Relaxed structures: In2Ga3As3Sb2

Films of In2Ga3As3Sb2 with (100) faces were cut to different thicknesses. Each has the bulk's composition, and bare surfaces. Indices refer to the conventional cell of the ordered crystal (Imm2). The in-plane lattice was held at the bulk's, and all atoms relaxed.

In2Ga3As3Sb2 (Imm2), relaxed in r2SCAN:
{"group": "Imm2", "cell": {"a": 4.243, "b": 21.393, "c": 6.034}, "sites": [["As", "2a", 0, 0, 0.734], ["As", "4d", 0, 0.2066, 0.738], ["Ga", "2b", 0, 0.5, 0.013], ["Ga", "4d", 0, 0.2926, 0.0111], ["In", "4d", 0, 0.1025, 0.9782], ["Sb", "4d", 0, 0.3969, 0.7742]]}

In2Ga3As3Sb2 (Imm2), relaxed in PBEsol:
{"group": "Imm2", "cell": {"a": 4.231, "b": 21.32, "c": 6.008}, "sites": [["As", "2b", 0, 0.5, 0.2663], ["As", "4d", 0, 0.2936, 0.262], ["Ga", "2a", 0, 0, 0.9874], ["Ga", "4d", 0, 0.2075, 0.9882], ["In", "4d", 0, 0.3975, 0.0219], ["Sb", "4d", 0, 0.1032, 0.226]]}

The (100) surface of In2Ga3As3Sb2 (Imm2), 4.2 Å film, relaxed in r2SCAN:
20
Lattice="6.0369 0 0 0 21.3827 0 0 0 15.1168" pbc="T T F"
Sb 4.159 8.52 6.083
Sb 4.159 12.863 6.083
As 4.407 0 6.287
As 4.38 4.378 6.37
As 4.38 17.004 6.37
Ga 3.22 6.33 7.236
Ga 3.141 10.691 7.207
Ga 3.22 15.052 7.236
In 3.332 2.164 7.319
In 3.332 19.219 7.319
In 0.314 8.528 7.798
In 0.314 12.855 7.798
Ga 0.122 0 7.91
Ga 0.201 4.361 7.881
Ga 0.201 17.022 7.881
As 1.362 6.313 8.747
As 1.362 15.07 8.747
As 1.389 10.691 8.83
Sb 1.141 2.171 9.034
Sb 1.141 19.211 9.034

The (100) surface of In2Ga3As3Sb2 (Imm2), 4.2 Å film, relaxed in PBEsol:
20
Lattice="6.0132 0 0 0 21.3188 0 0 0 15.1168" pbc="T T F"
Sb 4.141 8.497 6.094
Sb 4.141 12.822 6.094
As 4.38 0 6.258
As 4.358 4.365 6.345
As 4.358 16.954 6.345
Ga 3.209 6.31 7.25
Ga 3.133 10.659 7.235
Ga 3.209 15.009 7.25
In 3.327 2.157 7.319
In 3.327 19.162 7.319
In 0.32 8.503 7.798
In 0.32 12.816 7.798
Ga 0.126 0 7.882
Ga 0.203 4.35 7.867
Ga 0.203 16.969 7.867
As 1.352 6.294 8.772
As 1.352 15.025 8.772
As 1.373 10.659 8.859
Sb 1.134 2.162 9.023
Sb 1.134 19.156 9.023

The (100) surface of In2Ga3As3Sb2 (Imm2), 6.3 Å film, relaxed in r2SCAN:
30
Lattice="6.0369 0 0 0 21.3827 0 0 0 17.2326" pbc="T T F"
Sb 4.402 8.519 6.11
Sb 4.402 12.864 6.11
As 4.707 0 6.303
As 4.612 4.452 6.38
As 4.612 16.931 6.38
In 3.346 2.187 6.813
In 3.346 19.196 6.813
Ga 3.156 10.691 6.926
Ga 3.198 6.339 6.965
Ga 3.198 15.044 6.965
Ga 5.643 0 8.617
Sb 1.168 2.173 8.617
Ga 5.727 4.409 8.616
As 1.361 6.305 8.616
In 5.849 8.507 8.616
As 1.381 10.691 8.616
In 5.849 12.876 8.616
As 1.361 15.077 8.616
Ga 5.727 16.973 8.616
Sb 1.168 19.21 8.617
Ga 3.198 6.339 10.268
Ga 3.155 10.691 10.307
Ga 3.198 15.044 10.268
In 3.346 2.186 10.42
In 3.346 19.196 10.42
As 4.707 0 10.93
As 4.612 4.452 10.853
As 4.612 16.931 10.853
Sb 4.402 8.519 11.121
Sb 4.402 12.864 11.121

The (100) surface of In2Ga3As3Sb2 (Imm2), 6.3 Å film, relaxed in PBEsol:
30
Lattice="6.0132 0 0 0 21.3188 0 0 0 17.2326" pbc="T T F"
Sb 4.398 8.492 6.115
Sb 4.398 12.827 6.115
As 4.696 0 6.297
As 4.603 4.435 6.374
As 4.603 16.884 6.374
In 3.338 2.177 6.842
In 3.338 19.142 6.842
Ga 3.155 10.659 6.941
Ga 3.192 6.321 6.982
Ga 3.192 14.998 6.982
Ga 5.593 0 8.617
Sb 1.148 2.169 8.617
Ga 5.68 4.403 8.617
As 1.344 6.287 8.616
In 5.811 8.479 8.616
As 1.364 10.659 8.616
In 5.811 12.839 8.616
As 1.344 15.032 8.616
Ga 5.68 16.916 8.617
Sb 1.148 19.15 8.617
Ga 3.192 6.321 10.251
Ga 3.155 10.659 10.29
Ga 3.192 14.998 10.251
In 3.338 2.177 10.391
In 3.338 19.142 10.391
As 4.696 0 10.937
As 4.603 4.435 10.859
As 4.603 16.884 10.859
Sb 4.398 8.492 11.116
Sb 4.398 12.827 11.116

The (100) surface of In2Ga3As3Sb2 (Imm2), 8.5 Å film, relaxed in r2SCAN:
40
Lattice="6.0369 0 0 0 21.3827 0 0 0 19.3483" pbc="T T F"
Sb 4.354 8.506 6.069
Sb 4.354 12.877 6.069
As 4.728 0 6.278
As 4.631 4.453 6.396
As 4.631 16.929 6.396
In 3.418 2.179 6.914
In 3.418 19.203 6.914
Ga 3.228 10.691 7.041
Ga 3.252 6.325 7.085
Ga 3.252 15.058 7.085
In 5.982 8.507 8.411
In 5.982 12.876 8.411
Ga 5.773 0 8.506
Ga 5.836 4.4 8.546
Ga 5.836 16.983 8.546
Sb 1.246 2.173 8.646
Sb 1.246 19.21 8.646
As 1.422 6.294 8.7
As 1.449 10.691 8.701
As 1.422 15.089 8.7
As 4.467 0 10.648
As 4.441 4.397 10.649
As 4.441 16.985 10.649
Sb 4.265 8.518 10.703
Sb 4.265 12.864 10.703
Ga 2.818 6.292 10.803
Ga 2.754 10.691 10.842
Ga 2.818 15.091 10.803
In 2.964 2.185 10.937
In 2.964 19.198 10.937
Ga 0.21 0 12.308
Ga 0.233 4.367 12.263
Ga 0.233 17.016 12.263
In 0.399 8.512 12.435
In 0.399 12.871 12.435
As 1.613 6.238 12.952
As 1.613 15.145 12.952
As 1.71 10.691 13.071
Sb 1.336 2.186 13.28
Sb 1.336 19.197 13.28

The (100) surface of In2Ga3As3Sb2 (Imm2), 8.5 Å film, relaxed in PBEsol:
40
Lattice="6.0132 0 0 0 21.3188 0 0 0 19.3483" pbc="T T F"
Sb 4.349 8.478 6.08
Sb 4.349 12.841 6.08
As 4.71 0 6.277
As 4.617 4.436 6.389
As 4.617 16.883 6.389
In 3.409 2.172 6.948
In 3.409 19.147 6.948
Ga 3.248 6.306 7.11
Ga 3.235 10.659 7.065
Ga 3.248 15.013 7.11
In 5.956 8.482 8.42
In 5.956 12.837 8.42
Ga 5.74 0 8.507
Ga 5.802 4.388 8.545
Ga 5.802 16.931 8.545
Sb 1.232 2.168 8.658
As 1.408 6.276 8.71
As 1.438 10.659 8.708
As 1.408 15.043 8.71
Sb 1.232 19.151 8.658
As 4.446 0 10.64
As 4.415 4.384 10.639
As 4.415 16.935 10.639
Sb 4.238 8.492 10.691
Sb 4.238 12.827 10.691
Ga 2.795 6.271 10.804
Ga 2.733 10.659 10.841
Ga 2.795 15.047 10.804
In 2.95 2.177 10.929
In 2.95 19.141 10.929
Ga 0.243 4.353 12.238
Ga 0.243 16.966 12.238
Ga 0.229 0 12.283
In 0.402 8.488 12.401
In 0.402 12.83 12.401
As 1.61 6.224 12.96
As 1.61 15.095 12.96
As 1.703 10.659 13.072
Sb 1.343 2.182 13.268
Sb 1.343 19.137 13.268
